Relaxed structures: In3GaP4

In In3GaP4, every In atom was replaced by Sc or Sb. Each began in the structure of In3GaP4, and the atoms and the lattice relaxed within its symmetry.

In3GaP4 (Cm), relaxed in PBEsol:
{"group": "Cm", "cell": {"a": 13.529, "b": 4.073, "c": 7.073, "beta": 99.91}, "sites": [["Ga", "2a", 0.4997, 0, 0.5007], ["In", "2a", 0.2479, 0, 0.744], ["In", "2a", 0.2529, 0.5, 0.2562], ["In", "2a", 0.5, 0.5, 0.0003], ["P", "2a", 0.1768, 0.5, 0.5584], ["P", "2a", 0.1902, 0, 0.0635], ["P", "2a", 0.4386, 0, 0.7969], ["P", "2a", 0.4439, 0.5, 0.33]]}

In3GaP4 (Cm), relaxed in r2SCAN+D3(BJ)+SOC:
{"group": "Cm", "cell": {"a": 13.523, "b": 4.07, "c": 7.071, "beta": 99.89}, "sites": [["Ga", "2a", 0.4998, 0, 0.5008], ["In", "2a", 0, 0, 0.0004], ["In", "2a", 0.2479, 0, 0.7439], ["In", "2a", 0.2529, 0.5, 0.2564], ["P", "2a", 0.1766, 0.5, 0.5583], ["P", "2a", 0.1902, 0, 0.0635], ["P", "2a", 0.4386, 0, 0.7966], ["P", "2a", 0.444, 0.5, 0.3302]]}

Sb3GaP4 (Cm), held on the lattice of In3GaP4, relaxed in PBEsol:
{"group": "Cm", "cell": {"a": 13.527, "b": 4.076, "c": 7.069, "beta": 99.94}, "sites": [["Ga", "2a", 0.4503, 0, 0.5816], ["P", "2a", 0.1131, 0.5, 0.4853], ["P", "2a", 0.2981, 0, 0.9572], ["P", "2a", 0.4162, 0.5, 0.3886], ["P", "2a", 0.456, 0, 0.9341], ["Sb", "2a", 0.0432, 0, 0.1587], ["Sb", "2a", 0.2272, 0, 0.5756], ["Sb", "2a", 0.2459, 0.5, 0.1689]]}
